Relaxed structures: TiCoSb

The amount of Fe in strained TiCoSb was varied, by putting it in place of one Co atom in cells of 24 and 12 atoms. In each cell the atoms and the lattice normal to the strained plane relaxed.

Fe substituting for Co in TiCoSb (R3m), under -2% of biaxial strain in the (111) plane (on the ordered crystal's own axes), 12.5% Fe, relaxed in PBEsol (VASP):
{"group": "R3m", "cell": {"a": 8.063, "c": 20.611}, "sites": [["Co", "3a", 0, 0, 0.1261], ["Co", "9b", 0.0009, 0.5004, 0.6258], ["Co", "9b", 0.167, 0.334, 0.4597], ["Fe", "3a", 0, 0, 0.6266], ["Sb", "3a", 0, 0, 0.2491], ["Sb", "3a", 0, 0, 0.7487], ["Sb", "9b", 0.0008, 0.5004, 0.2488], ["Sb", "9b", 0.1669, 0.3338, 0.0821], ["Ti", "3a", 0, 0, 0.5005], ["Ti", "3a", 0, 0, 0], ["Ti", "9b", 0.0002, 0.5001, 0.5001], ["Ti", "9b", 0.1678, 0.3357, 0.3332]]}

Fe substituting for Co in TiCoSb (R3m), under -2% of biaxial strain in the (111) plane (on the ordered crystal's own axes), 25% Fe, spin-polarized, relaxed in PBEsol (VASP):
{"group": "R3m", "cell": {"a": 8.063, "c": 10.335}, "sites": [["Co", "9b", 0.1667, 0.3334, 0.5858], ["Fe", "3a", 0, 0, 0.253], ["Sb", "3a", 0, 0, 0.497], ["Sb", "9b", 0.167, 0.3339, 0.8308], ["Ti", "3a", 0, 0, 0.0005], ["Ti", "9b", 0.0008, 0.5004, 0.9999]]}
